Computed properties of Fe3W (Fm-3m)

Fe3W was modelled from W (Im-3m) by replacing 75% of the W by Fe in an ordered pattern.

Method
PBEsol: plane-wave DFT (VASP), gave the structure
MACE-MPA-0: machine-learned potential, relaxed for itself
SCAN: meta-GGA DFT (GPAW), at the PBEsol geometry

Computing times, on virtual CPUs of a shared server
Method | k-points | One run
PBEsol (VASP) | 12×12×12 | not given
SCAN (GPAW) | 12×12×12 | 7.6 min on 2 CPUs
MACE-MPA-0 | n/a | under 1 s on 1 CPU
One run is the wall time to compute the 4-atom cell from scratch, at fixed geometry with those k-points, plus any analysis of its bands, orbitals and charges, which differs between methods.

The plasma energy is the unscreened one, from the bands' slopes on the Fermi surface, which was sampled on a fine grid of its own, and not on the k-mesh. It is not the plasmon's energy, which is shifted by transitions between bands. Among metals that have been measured, Drude fits to optical data mostly come within 10% of such values for simple and noble metals. They are up to about 40% lower for transition metals and their compounds, and lower still for strongly correlated ones. Spin-orbit coupling can matter with W: in tests on metals with 5d elements, it lowered the plasma energy by 5% typically and 17% at most. Bulk Fe3W was computed with parallel spins. At its relaxed geometry under PBEsol, the lower of two antiparallel starts ends about 90 meV per magnetic atom higher, and no other order was tried.

Structure
The crystal is cubic (Fm-3m). Its primitive cell in POSCAR format:
Fe3W
1.0
0 -2.8812 2.8812
-2.8812 0 2.8812
-2.8812 0 -2.8812
Fe W
3 1
Direct
0 0 0
0 0.5 0.5
0.5 0.75 0.75
0.5 0.25 0.25

Properties
Formation energy (eV/atom): PBEsol gives 0.034, MACE-MPA-0 gives 0.070
Spin moment per atom (μB): PBEsol gives 1.34, SCAN gives 1.51
Volume per atom (Å³): PBEsol gives 11.96, MACE-MPA-0 gives 12.42
Drude plasma energy (mean over directions), in eV: PBEsol gives 4.37

It has no band gap in PBEsol, and the states at the Fermi level are mainly Fe d.

Stability
At 0 K, PBEsol finds no imaginary vibration at the zone centre. In PBEsol it is unstable against its elements.